Relaxed structures: Rb4PtAs2

Hydrostatic pressure was applied to Rb4PtAs2. The atoms and the lattice relaxed at each pressure.

Rb4PtAs2 (R-3m), relaxed in PBEsol (GPAW):
{"group": "R-3m", "cell": {"a": 5.804, "c": 27.98}, "sites": [["As", "6c", 0, 0, 0.0837], ["Pt", "3a", 0, 0, 0], ["Rb", "6c", 0, 0, 0.2091], ["Rb", "6c", 0, 0, 0.3693]]}

Rb4PtAs2 (R-3m), relaxed in vdW-DF3-opt2 (Quantum ESPRESSO):
{"group": "R-3m", "cell": {"a": 5.804, "c": 28.105}, "sites": [["As", "6c", 0, 0, 0.0841], ["Pt", "3a", 0, 0, 0], ["Rb", "6c", 0, 0, 0.2092], ["Rb", "6c", 0, 0, 0.3689]]}

Rb4PtAs2 (R-3m), relaxed in LDA (SIESTA):
{"group": "R-3m", "cell": {"a": 5.608, "c": 27.625}, "sites": [["As", "6c", 0, 0, 0.0848], ["Pt", "3a", 0, 0, 0], ["Rb", "6c", 0, 0, 0.2083], ["Rb", "6c", 0, 0, 0.3678]]}

Rb4PtAs2 (R-3m), at 1.5 GPa, relaxed in r2SCAN (VASP):
{"group": "R-3m", "cell": {"a": 5.721, "c": 27.479}, "sites": [["As", "6c", 0, 0, 0.0849], ["Pt", "3a", 0, 0, 0], ["Rb", "6c", 0, 0, 0.2096], ["Rb", "6c", 0, 0, 0.3692]]}

Rb4PtAs2 (R-3m), at 1.5 GPa, relaxed in PBEsol (GPAW):
{"group": "R-3m", "cell": {"a": 5.65, "c": 27.25}, "sites": [["As", "6c", 0, 0, 0.0857], ["Pt", "3a", 0, 0, 0], ["Rb", "6c", 0, 0, 0.2097], ["Rb", "6c", 0, 0, 0.3698]]}

Rb4PtAs2 (R-3m), at 1.5 GPa, relaxed in vdW-DF3-opt2 (Quantum ESPRESSO):
{"group": "R-3m", "cell": {"a": 5.657, "c": 27.36}, "sites": [["As", "6c", 0, 0, 0.0861], ["Pt", "3a", 0, 0, 0], ["Rb", "6c", 0, 0, 0.21], ["Rb", "6c", 0, 0, 0.3695]]}

Rb4PtAs2 (R-3m), at 1.5 GPa, relaxed in LDA (SIESTA):
{"group": "R-3m", "cell": {"a": 5.498, "c": 27.074}, "sites": [["As", "6c", 0, 0, 0.0862], ["Pt", "3a", 0, 0, 0], ["Rb", "6c", 0, 0, 0.2087], ["Rb", "6c", 0, 0, 0.3682]]}

Rb4PtAs2 (R-3m), at 3 GPa, relaxed in r2SCAN (VASP):
{"group": "R-3m", "cell": {"a": 5.614, "c": 26.882}, "sites": [["As", "6c", 0, 0, 0.0865], ["Pt", "3a", 0, 0, 0], ["Rb", "6c", 0, 0, 0.2107], ["Rb", "6c", 0, 0, 0.3698]]}

Rb4PtAs2 (R-3m), at 3 GPa, relaxed in PBEsol (GPAW):
{"group": "R-3m", "cell": {"a": 5.542, "c": 26.673}, "sites": [["As", "6c", 0, 0, 0.0873], ["Pt", "3a", 0, 0, 0], ["Rb", "6c", 0, 0, 0.2108], ["Rb", "6c", 0, 0, 0.3703]]}

Rb4PtAs2 (R-3m), at 3 GPa, relaxed in vdW-DF3-opt2 (Quantum ESPRESSO):
{"group": "R-3m", "cell": {"a": 5.554, "c": 26.752}, "sites": [["As", "6c", 0, 0, 0.0878], ["Pt", "3a", 0, 0, 0], ["Rb", "6c", 0, 0, 0.2112], ["Rb", "6c", 0, 0, 0.3701]]}

Rb4PtAs2 (R-3m), at 3 GPa, relaxed in LDA (SIESTA):
{"group": "R-3m", "cell": {"a": 5.413, "c": 26.609}, "sites": [["As", "6c", 0, 0, 0.0875], ["Pt", "3a", 0, 0, 0], ["Rb", "6c", 0, 0, 0.2093], ["Rb", "6c", 0, 0, 0.3684]]}

Rb4PtAs2 (R-3m), at 4.5 GPa, relaxed in r2SCAN (VASP):
{"group": "R-3m", "cell": {"a": 5.535, "c": 26.328}, "sites": [["As", "6c", 0, 0, 0.0881], ["Pt", "3a", 0, 0, 0], ["Rb", "6c", 0, 0, 0.2122], ["Rb", "6c", 0, 0, 0.3705]]}

Rb4PtAs2 (R-3m), at 4.5 GPa, relaxed in PBEsol (GPAW):
{"group": "R-3m", "cell": {"a": 5.462, "c": 26.138}, "sites": [["As", "6c", 0, 0, 0.0889], ["Pt", "3a", 0, 0, 0], ["Rb", "6c", 0, 0, 0.2122], ["Rb", "6c", 0, 0, 0.3709]]}

Rb4PtAs2 (R-3m), at 4.5 GPa, relaxed in vdW-DF3-opt2 (Quantum ESPRESSO):
{"group": "R-3m", "cell": {"a": 5.48, "c": 26.164}, "sites": [["As", "6c", 0, 0, 0.0895], ["Pt", "3a", 0, 0, 0], ["Rb", "6c", 0, 0, 0.213], ["Rb", "6c", 0, 0, 0.3708]]}

Rb4PtAs2 (R-3m), at 4.5 GPa, relaxed in LDA (SIESTA):
{"group": "R-3m", "cell": {"a": 5.353, "c": 26.092}, "sites": [["As", "6c", 0, 0, 0.089], ["Pt", "3a", 0, 0, 0], ["Rb", "6c", 0, 0, 0.2108], ["Rb", "6c", 0, 0, 0.3693]]}

Rb4PtAs2 (R-3m), at 6 GPa, relaxed in r2SCAN (VASP):
{"group": "R-3m", "cell": {"a": 5.481, "c": 25.7}, "sites": [["As", "6c", 0, 0, 0.09], ["Pt", "3a", 0, 0, 0], ["Rb", "6c", 0, 0, 0.2148], ["Rb", "6c", 0, 0, 0.3717]]}

Rb4PtAs2 (R-3m), at 6 GPa, relaxed in PBEsol (GPAW):
{"group": "R-3m", "cell": {"a": 5.405, "c": 25.559}, "sites": [["As", "6c", 0, 0, 0.0907], ["Pt", "3a", 0, 0, 0], ["Rb", "6c", 0, 0, 0.2145], ["Rb", "6c", 0, 0, 0.3718]]}

Rb4PtAs2 (R-3m), at 6 GPa, relaxed in vdW-DF3-opt2 (Quantum ESPRESSO):
{"group": "R-3m", "cell": {"a": 5.434, "c": 25.434}, "sites": [["As", "6c", 0, 0, 0.0918], ["Pt", "3a", 0, 0, 0], ["Rb", "6c", 0, 0, 0.2165], ["Rb", "6c", 0, 0, 0.3722]]}

Rb4PtAs2 (R-3m), at 6 GPa, relaxed in HSE06 (VASP):
{"group": "R-3m", "cell": {"a": 5.492, "c": 25.801}, "sites": [["As", "6c", 0, 0, 0.0894], ["Pt", "3a", 0, 0, 0], ["Rb", "6c", 0, 0, 0.2139], ["Rb", "6c", 0, 0, 0.3728]]}

Rb4PtAs2 (R-3m), at 6 GPa, relaxed in LDA (SIESTA):
{"group": "R-3m", "cell": {"a": 5.325, "c": 25.271}, "sites": [["As", "6c", 0, 0, 0.0917], ["Pt", "3a", 0, 0, 0], ["Rb", "6c", 0, 0, 0.2151], ["Rb", "6c", 0, 0, 0.3711]]}
